Crystal record: La2Cu (I4/mcm)

This crystal was modelled from La2Ni (I4/mcm) by replacing Ni by Cu.

The geometry is from r2SCAN (our DFT code, 500 eV cutoff) under symmetry constraints. Values from the hybrid HSE06 (our DFT code) follow a separate relaxation.

Computing times, on virtual CPUs of a shared AMD EPYC server
Method | k-points | One run
r2SCAN (our DFT code) | 8×8×8 | 65 s on 1 CPU
MS0 (VASP) | 8×8×8 | not given
r2SCAN+rVV10 (our DFT code) | 8×8×8 | 44 s on 1 CPU
HSE06 (our DFT code) | 7×7×7 | 39 s on 8 CPUs
HSEsol (our DFT code) | 7×7×7 | 42 s on 8 CPUs
One run is the wall time to compute the 6-atom cell from scratch, at fixed geometry with those k-points, plus any analysis of its bands, orbitals and charges, which differs between methods.

The plasma energy is the unscreened one, from the bands' slopes on the Fermi surface, which was sampled on a fine grid of its own, and not on the k-mesh. It is not the plasmon's energy, which is shifted by transitions between bands. Among metals that have been measured, Drude fits to optical data mostly come within 10% of such values for simple and noble metals. They are up to about 40% lower for transition metals and their compounds, and lower still for strongly correlated ones. The mean over directions is a root mean square. The product ρλ of resistivity and mean free path follows from the Fermi surface alone, which was sampled on a fine grid of its own, and not on the k-mesh. It assumes one mean free path λ for all electrons, and gives neither ρ nor λ by itself. The smaller it is, the less resistivity a thin film's or wire's surfaces add. As a guide to real films it is rough: among metals that have been measured, fits to resistivity against thickness match it for some, and are larger for most, at times tenfold. The mean over directions is a harmonic one. HSE06 tends to make a metal's bands too wide and its moments too large, so a GGA is often nearer to measurement.

Formation energy (eV/atom): r2SCAN gives −0.054, HSE06 gives −0.058
Volume per atom (Å³): r2SCAN gives 28.79, HSE06 gives 29.56
Drude plasma energy (mean over directions), in eV: r2SCAN gives 3.22
Resistivity times mean free path, ρλ (mean over directions), in 10⁻¹⁶ Ω m²: r2SCAN gives 15.0

It has no band gap in r2SCAN, and the states at the Fermi level are mainly La d. It has none in HSE06 or HSEsol either. LDA in the program VASP disagrees on the volume per atom, giving 25.29 Å³. PBEsol in our DFT code disagrees on the volume per atom, giving 26.53 Å³.

At 0 K, PBEsol in our DFT code finds an imaginary vibration in a supercell of 48 atoms, which may only come from too few k-points, though HSE06 finds no imaginary vibration at the zone centre.

The crystal is tetragonal (I4/mcm). Its primitive cell in extended XYZ format, in Å:
6
Lattice="-3.6183 3.6183 3.2987 3.6183 -3.6183 3.2987 3.6183 3.6183 -3.2987" pbc="T T T"
Cu 0 0 1.649
Cu 0 0 4.948
La 1.277 4.895 0
La 2.341 -1.277 3.299
La 2.341 1.277 0
La 1.277 2.341 3.299